Relaxed structures: Cd4ZnS5

In Cd4ZnS5, every Zn atom was replaced by Be or Pb. Each began in the structure of Cd4ZnS5, and the atoms and the lattice relaxed within its symmetry.

Cd4BeS5 (R3m), unstable to distortion according to a learned potential, relaxed in PBEsol (VASP):
{"group": "R3m", "cell": {"a": 3.976, "c": 49.597}, "sites": [["Be", "3a", 0, 0, 0.2001], ["Cd", "3a", 0, 0, 0.4024], ["Cd", "3a", 0, 0, 0.5951], ["Cd", "3a", 0, 0, 0.8059], ["Cd", "3a", 0, 0, 0.9988], ["S", "3a", 0, 0, 0.1587], ["S", "3a", 0, 0, 0.3521], ["S", "3a", 0, 0, 0.5445], ["S", "3a", 0, 0, 0.7556], ["S", "3a", 0, 0, 0.9485]]}

Cd4PbS5 (R3m), unstable to distortion according to a learned potential, relaxed in PBEsol (VASP):
{"group": "R3m", "cell": {"a": 4.152, "c": 53.214}, "sites": [["Cd", "3a", 0, 0, 0.0031], ["Cd", "3a", 0, 0, 0.3993], ["Cd", "3a", 0, 0, 0.607], ["Cd", "3a", 0, 0, 0.7952], ["Pb", "3a", 0, 0, 0.2001], ["S", "3a", 0, 0, 0.1442], ["S", "3a", 0, 0, 0.3513], ["S", "3a", 0, 0, 0.5591], ["S", "3a", 0, 0, 0.7474], ["S", "3a", 0, 0, 0.9551]]}
